PtPd2Ga (Fmmm)

PtPd2Ga was derived from PtPd2Al (Fmmm) by replacing Al by Ga.

The geometry is from r2SCAN (VASP, 450 eV cutoff) under symmetry constraints. Values from PBEsol (GPAW) and the machine-learned potential PET-MAD-S 1.6 follow a separate relaxation.

Computing times, on virtual CPUs of a shared AMD EPYC server
Method | k-points | One run
r2SCAN (VASP) | 8×8×8 | not given
PBEsol (GPAW) | 8×8×8 | 3 min on 6 CPUs
TM (VASP) | 8×8×8 | not given
PET-MAD-S 1.6 | n/a | under 1 s on 1 CPU
One run is the wall time to compute the 8-atom cell from scratch, at fixed geometry with those k-points, plus any analysis of its bands, orbitals and charges, which differs between methods.

The density of states is a broadened average over interpolated bands, and can be 20% or more from the value at the Fermi level itself.

The crystal is orthorhombic (Fmmm). Its primitive cell in POSCAR format:
PtPd2Ga
1.0
0 3.867 4.133
3.7262 0 4.133
3.7262 3.867 0
Ga Pd Pt
2 4 2
Direct
0.2459 0.2459 0.7541
0.7541 0.7541 0.2459
0.25 0.25 0.25
0.75 0.75 0.75
0.1922 0.8078 0.1922
0.8078 0.1922 0.8078
0.6897 0.3103 0.3103
0.3103 0.6897 0.6897

Method | Formation energy (eV/atom) | Volume per atom (Å³) | Bulk modulus (GPa) | Density of states within 0.4 eV of E_F (states/eV per atom)
r2SCAN | −0.493 | 14.89 | n/a | 0.55
PBEsol | −0.501 | 14.60 | n/a | 0.60
PET-MAD-S 1.6 | −0.513 | 14.87 | 167 | n/a

It has no band gap in r2SCAN, and the states at the Fermi level are mainly Pd d and Pt d.

At 0 K, PET-MAD-S 1.6 finds no imaginary vibration in a supercell of 64 atoms.